Relaxed structures: SrRuGa

The outermost plane of Ga on both faces of a (101) film of SrRuGa was replaced by Al, Ge or Sn. The film has 12 atoms in its cell. They relaxed, at the in-plane lattice that an earlier step gave it.

A (101) film of SrRuGa, about 8 Å thick (on the ordered crystal's own axes), relaxed in PBEsol (our DFT code):
12
Lattice="8.1102 0 0 0 4.5437 0 0 0 19.7695" pbc="T T F"
Ga 6.081 0 6.575
Ru 6.712 2.272 7.239
Sr 3.904 2.272 7.664
Sr 0.436 0 8.308
Ru 5.579 0 9.034
Ga 6.481 2.272 9.653
Ga 3.373 0 10.116
Ru 4.275 2.272 10.735
Sr 1.307 2.272 11.462
Sr 5.95 0 12.105
Ru 3.142 0 12.531
Ga 3.773 2.272 13.194

A (101) film of SrRuGa, about 8 Å thick (on the ordered crystal's own axes), relaxed in r2SCAN (VASP):
12
Lattice="8.1102 0 0 0 4.5437 0 0 0 19.7695" pbc="T T F"
Ga 6.091 0 6.551
Ru 6.765 2.272 7.191
Sr 3.897 2.272 7.615
Sr 0.477 0 8.289
Ru 5.56 0 9.008
Ga 6.477 2.272 9.618
Ga 3.377 0 10.152
Ru 4.294 2.272 10.762
Sr 1.266 2.272 11.481
Sr 5.957 0 12.154
Ru 3.089 0 12.578
Ga 3.762 2.272 13.219

A (101) film of SrRuGa, about 8 Å thick (on the ordered crystal's own axes), with Al for the outermost Ga, relaxed in PBEsol (our DFT code):
12
Lattice="8.1102 0 0 0 4.5437 0 0 0 19.6232" pbc="T T F"
Al 6.067 0 6.509
Ru 6.738 2.272 7.15
Sr 3.888 2.272 7.603
Sr 0.453 0 8.237
Ru 5.568 0 8.936
Ga 6.471 2.272 9.557
Ga 3.382 0 10.066
Ru 4.286 2.272 10.687
Sr 1.29 2.272 11.386
Sr 5.966 0 12.02
Ru 3.115 0 12.474
Al 3.787 2.272 13.114

A (101) film of SrRuGa, about 8 Å thick (on the ordered crystal's own axes), with Al for the outermost Ga, relaxed in r2SCAN (VASP):
12
Lattice="8.1102 0 0 0 4.5437 0 0 0 19.6232" pbc="T T F"
Al 6.086 0 6.492
Ru 6.788 2.272 7.109
Sr 3.877 2.272 7.552
Sr 0.496 0 8.224
Ru 5.553 0 8.913
Ga 6.466 2.272 9.528
Ga 3.387 0 10.096
Ru 4.3 2.272 10.711
Sr 1.247 2.272 11.399
Sr 5.976 0 12.072
Ru 3.066 0 12.515
Al 3.767 2.272 13.131

A (101) film of SrRuGa, about 8 Å thick (on the ordered crystal's own axes), with Ge for the outermost Ga, relaxed in PBEsol (our DFT code):
12
Lattice="8.1102 0 0 0 4.5437 0 0 0 19.6232" pbc="T T F"
Ge 6.153 0 6.583
Ru 6.645 2.272 7.221
Sr 3.872 2.272 7.553
Sr 0.47 0 8.245
Ru 5.603 0 8.991
Ga 6.497 2.272 9.648
Ga 3.357 0 9.975
Ru 4.25 2.272 10.632
Sr 1.274 2.272 11.378
Sr 5.982 0 12.071
Ru 3.209 0 12.402
Ge 3.701 2.272 13.04

A (101) film of SrRuGa, about 8 Å thick (on the ordered crystal's own axes), with Ge for the outermost Ga, relaxed in r2SCAN (VASP):
12
Lattice="8.1102 0 0 0 4.5437 0 0 0 19.6232" pbc="T T F"
Ge 6.166 0 6.556
Ru 6.742 2.272 7.184
Sr 3.905 2.272 7.487
Sr 0.526 0 8.22
Ru 5.602 0 8.957
Ga 6.48 2.272 9.616
Ga 3.374 0 10.008
Ru 4.251 2.272 10.666
Sr 1.217 2.272 11.403
Sr 5.949 0 12.136
Ru 3.112 0 12.44
Ge 3.687 2.272 13.067

A (101) film of SrRuGa, about 8 Å thick (on the ordered crystal's own axes), with Sn for the outermost Ga, relaxed in PBEsol (our DFT code):
12
Lattice="8.1102 0 0 0 4.5437 0 0 0 19.6232" pbc="T T F"
Sn 6.13 0 6.242
Ru 6.904 2.272 7.281
Sr 3.962 2.272 7.563
Sr 0.519 0 8.262
Ru 5.626 0 8.922
Ga 6.439 2.272 9.637
Ga 3.414 0 9.987
Ru 4.227 2.272 10.701
Sr 1.224 2.272 11.361
Sr 5.891 0 12.06
Ru 2.95 0 12.342
Sn 3.724 2.272 13.382

A (101) film of SrRuGa, about 8 Å thick (on the ordered crystal's own axes), with Sn for the outermost Ga, relaxed in r2SCAN (VASP):
12
Lattice="8.1102 0 0 0 4.5437 0 0 0 19.6232" pbc="T T F"
Sn 6.07 0 6.216
Ru 6.939 2.272 7.215
Sr 3.918 2.272 7.524
Sr 0.528 0 8.249
Ru 5.598 0 8.919
Ga 6.453 2.272 9.589
Ga 3.4 0 10.034
Ru 4.256 2.272 10.704
Sr 1.215 2.272 11.374
Sr 5.935 0 12.099
Ru 2.914 0 12.408
Sn 3.784 2.272 13.407
